Au2ZnGeSe4 (I-42m)

This crystal was derived from Cu2ZnGeSe4 (I-42m) by replacing Cu by Au.

Our DFT code relaxed the cell in r2SCAN, with our DFT code's soft PAW datasets, plane waves to 500 eV, Gaussian smearing of 0.1 eV. A copy was also relaxed with the hybrid HSE06 (our DFT code), PBEsol (our DFT code) and the machine-learned potential PET-OMat-S.

Computing times, on virtual CPUs of a shared AMD EPYC server
Method | k-points | One run
r2SCAN (our DFT code) | 9×9×9 | 4.1 min on 1 CPU
PBEsol (our DFT code) | 9×9×9 | 1.7 min on 1 CPU
TM (VASP) | 9×9×9 | not given
r2SCAN+SOC (our DFT code) | 9×9×9 | 2.2 min on 4 CPUs
HSE06 (our DFT code) | 9×9×9 | 93 s on 16 CPUs
PET-OMat-S | n/a | under 1 s on 1 CPU
One run is the wall time to compute the 8-atom cell from scratch, at fixed geometry with those k-points, plus any analysis of its bands, orbitals and charges, which differs between methods.

HSE06 tends to make a metal's bands too wide and its moments too large, so a GGA is often nearer to measurement. The density of states is a broadened average over interpolated bands, and can be 20% or more from the value at the Fermi level itself.

The crystal is tetragonal, I-42m (No. 121), with a = 5.684 Å, c = 12.179 Å. Its sites are Au 4d (0, 1/2, 1/4); Zn 2a (0, 0, 0); Ge 2b (0, 0, 1/2); Se 8i (0.256, 0.256, 0.1159).

At 0 K, r2SCAN finds it unstable, with imaginary vibration at the zone centre (down to 38i cm⁻¹).

Formation energy (eV/atom): r2SCAN gives −0.223, HSE06 gives −0.264, PBEsol gives −0.153, PET-OMat-S gives −0.204
Volume per atom (Å³): r2SCAN gives 24.59, HSE06 gives 24.74, PBEsol gives 24.19, PET-OMat-S gives 25.60
Density of states at E_F (states/eV per atom): r2SCAN gives 0.05, HSE06 gives 0.02, PBEsol gives 0.11
Highest phonon at Γ (cm⁻¹): r2SCAN gives 254, PBEsol gives 244, PET-OMat-S gives 226

It has no band gap in r2SCAN, and the states at the Fermi level are mainly Se p and Au d. It has none in HSE06 either.